Relaxed structures: TiH2

Biaxial strain was applied to TiH2 in the (110) plane. Positive strain is tensile. The atoms and the rest of the lattice relaxed, so that the only stress is the imposed one.

TiH2 (I4/mmm), relaxed in revPBE (SIESTA):
{"group": "I4/mmm", "cell": {"a": 3.192, "c": 4.316}, "sites": [["H", "4d", 0, 0.5, 0.25], ["Ti", "2a", 0, 0, 0]]}

TiH2 (I4/mmm), -1% biaxial strain in the (110) plane, relaxed in PBEsol (VASP):
{"group": "Fmmm", "cell": {"a": 4.094, "b": 4.449, "c": 4.558}, "sites": [["H", "8f", 0.25, 0.25, 0.25], ["Ti", "4a", 0, 0, 0]]}

TiH2 (I4/mmm), -1% biaxial strain in the (110) plane, relaxed in LDA (GPAW):
{"group": "Fmmm", "cell": {"a": 4.123, "b": 4.386, "c": 4.5}, "sites": [["H", "8f", 0.25, 0.25, 0.25], ["Ti", "4a", 0, 0, 0]]}

TiH2 (I4/mmm), -1% biaxial strain in the (110) plane, relaxed in revPBE (SIESTA):
{"group": "Fmmm", "cell": {"a": 4.273, "b": 4.469, "c": 4.588}, "sites": [["H", "8f", 0.25, 0.25, 0.25], ["Ti", "4a", 0, 0, 0]]}

TiH2 (I4/mmm), -0.5% biaxial strain in the (110) plane, relaxed in PBEsol (VASP):
{"group": "Fmmm", "cell": {"a": 4.115, "b": 4.471, "c": 4.527}, "sites": [["H", "8f", 0.25, 0.25, 0.25], ["Ti", "4a", 0, 0, 0]]}

TiH2 (I4/mmm), -0.5% biaxial strain in the (110) plane, relaxed in LDA (GPAW):
{"group": "Fmmm", "cell": {"a": 4.143, "b": 4.408, "c": 4.466}, "sites": [["H", "8f", 0.25, 0.25, 0.25], ["Ti", "4a", 0, 0, 0]]}

TiH2 (I4/mmm), -0.5% biaxial strain in the (110) plane, relaxed in revPBE (SIESTA):
{"group": "Fmmm", "cell": {"a": 4.295, "b": 4.492, "c": 4.553}, "sites": [["H", "8f", 0.25, 0.25, 0.25], ["Ti", "4a", 0, 0, 0]]}

TiH2 (I4/mmm), +0.5% biaxial strain in the (110) plane, relaxed in PBEsol (VASP):
{"group": "Fmmm", "cell": {"a": 4.156, "b": 4.458, "c": 4.516}, "sites": [["H", "8f", 0.25, 0.25, 0.25], ["Ti", "4a", 0, 0, 0]]}

TiH2 (I4/mmm), +0.5% biaxial strain in the (110) plane, relaxed in LDA (GPAW):
{"group": "Fmmm", "cell": {"a": 4.185, "b": 4.391, "c": 4.452}, "sites": [["H", "8f", 0.25, 0.25, 0.25], ["Ti", "4a", 0, 0, 0]]}

TiH2 (I4/mmm), +0.5% biaxial strain in the (110) plane, relaxed in revPBE (SIESTA):
{"group": "Fmmm", "cell": {"a": 4.338, "b": 4.47, "c": 4.537}, "sites": [["H", "8f", 0.25, 0.25, 0.25], ["Ti", "4a", 0, 0, 0]]}

TiH2 (I4/mmm), +1% biaxial strain in the (110) plane, relaxed in PBEsol (VASP):
{"group": "Fmmm", "cell": {"a": 4.177, "b": 4.418, "c": 4.538}, "sites": [["H", "8f", 0.25, 0.25, 0.25], ["Ti", "4a", 0, 0, 0]]}

TiH2 (I4/mmm), +1% biaxial strain in the (110) plane, relaxed in LDA (GPAW):
{"group": "Fmmm", "cell": {"a": 4.206, "b": 4.351, "c": 4.475}, "sites": [["H", "8f", 0.25, 0.25, 0.25], ["Ti", "4a", 0, 0, 0]]}

TiH2 (I4/mmm), +1% biaxial strain in the (110) plane, relaxed in r2SCAN (VASP):
{"group": "Fmmm", "cell": {"a": 4.215, "b": 4.446, "c": 4.57}, "sites": [["H", "8f", 0.25, 0.25, 0.25], ["Ti", "4a", 0, 0, 0]]}

TiH2 (I4/mmm), +1% biaxial strain in the (110) plane, relaxed in revPBE (SIESTA):
{"group": "Fmmm", "cell": {"a": 4.359, "b": 4.427, "c": 4.559}, "sites": [["H", "8f", 0.25, 0.25, 0.25], ["Ti", "4a", 0, 0, 0]]}

TiH2 (I4/mmm), +1% biaxial strain in the (110) plane, other dimensions held, relaxed in PBEsol (VASP):
{"group": "Fmmm", "cell": {"a": 4.177, "b": 4.494, "c": 4.538}, "sites": [["H", "8f", 0.25, 0.25, 0.25], ["Ti", "4a", 0, 0, 0]]}

TiH2 (I4/mmm), +1% biaxial strain in the (110) plane, other dimensions held, relaxed in LDA (GPAW):
{"group": "Fmmm", "cell": {"a": 4.206, "b": 4.43, "c": 4.475}, "sites": [["H", "8f", 0.25, 0.25, 0.25], ["Ti", "4a", 0, 0, 0]]}

TiH2 (I4/mmm), +1% biaxial strain in the (110) plane, other dimensions held, relaxed in revPBE (SIESTA):
{"group": "Fmmm", "cell": {"a": 4.359, "b": 4.514, "c": 4.559}, "sites": [["H", "8f", 0.25, 0.25, 0.25], ["Ti", "4a", 0, 0, 0]]}
